Relaxed structures: MoFe2Al

One point defect at a time was put into MoFe2Al: Al vacancy; Al-on-Mo antisite. The perfect cell has 32 atoms. Its lattice was held, and the atoms relaxed.

MoFe2Al (I4/mmm), spin-polarized, relaxed in r2SCAN (VASP):
{"group": "I4/mmm", "cell": {"a": 4.206, "c": 5.857}, "sites": [["Al", "2a", 0, 0, 0], ["Fe", "4d", 0, 0.5, 0.25], ["Mo", "2b", 0, 0, 0.5]]}

A neutral Al vacancy in MoFe2Al (I4/mmm), 32-atom cell, spin-polarized, relaxed in r2SCAN (VASP):
{"group": "I4/mmm", "cell": {"a": 8.411, "c": 11.713}, "sites": [["Al", "2b", 0, 0, 0.5], ["Al", "4c", 0, 0.5, 0], ["Al", "8f", 0.25, 0.25, 0.25], ["Fe", "16n", 0, 0.2427, 0.1213], ["Fe", "16n", 0, 0.2514, 0.374], ["Mo", "4d", 0, 0.5, 0.25], ["Mo", "4e", 0, 0, 0.249], ["Mo", "8h", 0.2483, 0.2483, 0.5]]}

A neutral Al vacancy in MoFe2Al (I4/mmm), 32-atom cell, spin-polarized, relaxed in PBEsol (VASP):
{"group": "I4/mmm", "cell": {"a": 8.276, "c": 11.382}, "sites": [["Al", "2b", 0, 0, 0.5], ["Al", "4c", 0, 0.5, 0], ["Al", "8f", 0.25, 0.25, 0.25], ["Fe", "16n", 0, 0.2454, 0.1228], ["Fe", "16n", 0, 0.2503, 0.3748], ["Mo", "4d", 0, 0.5, 0.25], ["Mo", "4e", 0, 0, 0.246], ["Mo", "8h", 0.2474, 0.2474, 0]]}

A neutral Al-on-Mo antisite in MoFe2Al (I4/mmm), 32-atom cell, spin-polarized, relaxed in r2SCAN (VASP):
{"group": "I4/mmm", "cell": {"a": 8.411, "c": 11.713}, "sites": [["Al", "2a", 0, 0, 0], ["Al", "4d", 0, 0.5, 0.25], ["Al", "4e", 0, 0, 0.2501], ["Al", "8h", 0.2489, 0.2489, 0], ["Fe", "16n", 0, 0.2495, 0.3754], ["Fe", "16n", 0, 0.2512, 0.1259], ["Mo", "2b", 0, 0, 0.5], ["Mo", "4c", 0, 0.5, 0], ["Mo", "8f", 0.25, 0.25, 0.25]]}

A neutral Al-on-Mo antisite in MoFe2Al (I4/mmm), 32-atom cell, spin-polarized, relaxed in PBEsol (VASP):
{"group": "I4/mmm", "cell": {"a": 8.276, "c": 11.382}, "sites": [["Al", "2a", 0, 0, 0], ["Al", "4d", 0, 0.5, 0.25], ["Al", "4e", 0, 0, 0.2483], ["Al", "8h", 0.248, 0.248, 0], ["Fe", "16n", 0, 0.2495, 0.3757], ["Fe", "16n", 0, 0.252, 0.1263], ["Mo", "2b", 0, 0, 0.5], ["Mo", "4c", 0, 0.5, 0], ["Mo", "8f", 0.25, 0.25, 0.25]]}
